Relaxed structures: YbIr

The outermost plane of Ir on both faces of a (110) film of YbIr was replaced by Co, Pd or Ag. The film has 10 atoms in its cell. They relaxed, at the in-plane lattice that an earlier step gave it.

A (110) film of YbIr, about 12 Å thick, relaxed in PBEsol (VASP) (doubtful):
10
Lattice="3.3254 0 0 0 4.7028 0 0 0 22.2564" pbc="T T F"
Yb 0 2.351 6.443
Ir 1.663 0 6.805
Ir 1.663 2.351 8.781
Yb 0 0 8.917
Ir 1.663 0 11.128
Yb 0 2.351 11.128
Yb 0 0 13.34
Ir 1.663 2.351 13.475
Ir 1.663 0 15.451
Yb 0 2.351 15.813

A (110) film of YbIr, about 12 Å thick, relaxed in LDA (our DFT code):
10
Lattice="3.3254 0 0 0 4.7028 0 0 0 22.2564" pbc="T T F"
Yb 0 2.351 6.411
Ir 1.663 0 6.74
Ir 1.663 2.351 8.743
Yb 0 0 8.869
Ir 1.663 0 11.128
Yb 0 2.351 11.128
Yb 0 0 13.387
Ir 1.663 2.351 13.514
Ir 1.663 0 15.517
Yb 0 2.351 15.846

A (110) film of YbIr, about 12 Å thick, relaxed in MS-B86bl (VASP):
10
Lattice="3.3254 0 0 0 4.7028 0 0 0 22.2564" pbc="T T F"
Yb 0 2.351 6.345
Ir 1.663 0 6.798
Ir 1.663 2.351 8.696
Yb 0 0 8.905
Ir 1.663 0 11.128
Yb 0 2.351 11.128
Yb 0 0 13.352
Ir 1.663 2.351 13.561
Ir 1.663 0 15.458
Yb 0 2.351 15.912

A (110) film of YbIr, about 12 Å thick, relaxed in r2SCAN (our DFT code):
10
Lattice="3.3254 0 0 0 4.7028 0 0 0 22.2564" pbc="T T F"
Yb 0 2.351 6.226
Ir 1.663 0 6.558
Ir 1.663 2.351 8.66
Yb 0 0 8.773
Ir 1.663 0 11.128
Yb 0 2.351 11.128
Yb 0 0 13.484
Ir 1.663 2.351 13.597
Ir 1.663 0 15.699
Yb 0 2.351 16.031

A (110) film of YbIr, about 12 Å thick, with Co for the outermost Ir, spin-polarized, relaxed in PBEsol (VASP) (doubtful):
10
Lattice="3.3254 0 0 0 4.7028 0 0 0 22.6566" pbc="T T F"
Yb 0 2.351 6.194
Co 1.663 0 7.218
Ir 1.663 2.351 8.301
Yb 0 0 9.127
Ir 1.663 0 11.328
Yb 0 2.351 11.328
Yb 0 0 13.529
Ir 1.663 2.351 14.356
Co 1.663 0 15.439
Yb 0 2.351 16.462

A (110) film of YbIr, about 12 Å thick, with Co for the outermost Ir, spin-polarized, relaxed in MS-B86bl (VASP) (doubtful):
10
Lattice="3.3254 0 0 0 4.7028 0 0 0 22.6566" pbc="T T F"
Yb 0 2.351 5.709
Co 1.663 0 6.838
Ir 1.663 2.351 7.831
Yb 0 0 9.022
Ir 1.663 0 11.328
Yb 0 2.351 11.328
Yb 0 0 13.635
Ir 1.663 2.351 14.826
Co 1.663 0 15.819
Yb 0 2.351 16.948

A (110) film of YbIr, about 12 Å thick, with Pd for the outermost Ir, relaxed in PBEsol (VASP) (doubtful):
10
Lattice="3.3254 0 0 0 4.7028 0 0 0 22.6566" pbc="T T F"
Yb 0 2.351 6.644
Pd 1.663 0 6.968
Ir 1.663 2.351 8.907
Yb 0 0 9.109
Ir 1.663 0 11.328
Yb 0 2.351 11.328
Yb 0 0 13.548
Ir 1.663 2.351 13.75
Pd 1.663 0 15.688
Yb 0 2.351 16.012

A (110) film of YbIr, about 12 Å thick, with Pd for the outermost Ir, relaxed in LDA (our DFT code):
10
Lattice="3.3254 0 0 0 4.7028 0 0 0 22.6566" pbc="T T F"
Yb 0 2.351 6.624
Pd 1.663 0 6.843
Ir 1.663 2.351 8.914
Yb 0 0 9.065
Ir 1.663 0 11.328
Yb 0 2.351 11.328
Yb 0 0 13.592
Ir 1.663 2.351 13.742
Pd 1.663 0 15.814
Yb 0 2.351 16.032

A (110) film of YbIr, about 12 Å thick, with Pd for the outermost Ir, relaxed in MS-B86bl (VASP):
10
Lattice="3.3254 0 0 0 4.7028 0 0 0 22.6566" pbc="T T F"
Yb 0 2.351 6.563
Pd 1.663 0 6.908
Ir 1.663 2.351 8.839
Yb 0 0 9.083
Ir 1.663 0 11.328
Yb 0 2.351 11.328
Yb 0 0 13.574
Ir 1.663 2.351 13.817
Pd 1.663 0 15.748
Yb 0 2.351 16.094

A (110) film of YbIr, about 12 Å thick, with Pd for the outermost Ir, relaxed in r2SCAN (our DFT code):
10
Lattice="3.3254 0 0 0 4.7028 0 0 0 22.6566" pbc="T T F"
Yb 0 2.351 6.424
Pd 1.663 0 6.643
Ir 1.663 2.351 8.805
Yb 0 0 8.972
Ir 1.663 0 11.328
Yb 0 2.351 11.328
Yb 0 0 13.685
Ir 1.663 2.351 13.852
Pd 1.663 0 16.014
Yb 0 2.351 16.232

A (110) film of YbIr, about 12 Å thick, with Ag for the outermost Ir, relaxed in PBEsol (VASP) (doubtful):
10
Lattice="3.3254 0 0 0 4.7028 0 0 0 22.6566" pbc="T T F"
Yb 0 2.351 6.596
Ag 1.663 0 6.8
Ir 1.663 2.351 8.838
Yb 0 0 9.115
Ir 1.663 0 11.328
Yb 0 2.351 11.328
Yb 0 0 13.542
Ir 1.663 2.351 13.818
Ag 1.663 0 15.857
Yb 0 2.351 16.06

A (110) film of YbIr, about 12 Å thick, with Ag for the outermost Ir, relaxed in LDA (our DFT code):
10
Lattice="3.3254 0 0 0 4.7028 0 0 0 22.6566" pbc="T T F"
Yb 0 2.351 6.616
Ag 1.663 0 6.675
Ir 1.663 2.351 8.869
Yb 0 0 9.075
Ir 1.663 0 11.328
Yb 0 2.351 11.328
Yb 0 0 13.582
Ir 1.663 2.351 13.788
Ag 1.663 0 15.981
Yb 0 2.351 16.041

A (110) film of YbIr, about 12 Å thick, with Ag for the outermost Ir, relaxed in MS-B86bl (VASP):
10
Lattice="3.3254 0 0 0 4.7028 0 0 0 22.6566" pbc="T T F"
Yb 0 2.351 6.492
Ag 1.663 0 6.729
Ir 1.663 2.351 8.747
Yb 0 0 9.088
Ir 1.663 0 11.328
Yb 0 2.351 11.328
Yb 0 0 13.568
Ir 1.663 2.351 13.909
Ag 1.663 0 15.928
Yb 0 2.351 16.164

A (110) film of YbIr, about 12 Å thick, with Ag for the outermost Ir, relaxed in r2SCAN (our DFT code):
10
Lattice="3.3254 0 0 0 4.7028 0 0 0 22.6566" pbc="T T F"
Yb 0 2.351 6.387
Ag 1.663 0 6.49
Ir 1.663 2.351 8.721
Yb 0 0 8.992
Ir 1.663 0 11.328
Yb 0 2.351 11.328
Yb 0 0 13.665
Ir 1.663 2.351 13.936
Ag 1.663 0 16.166
Yb 0 2.351 16.27
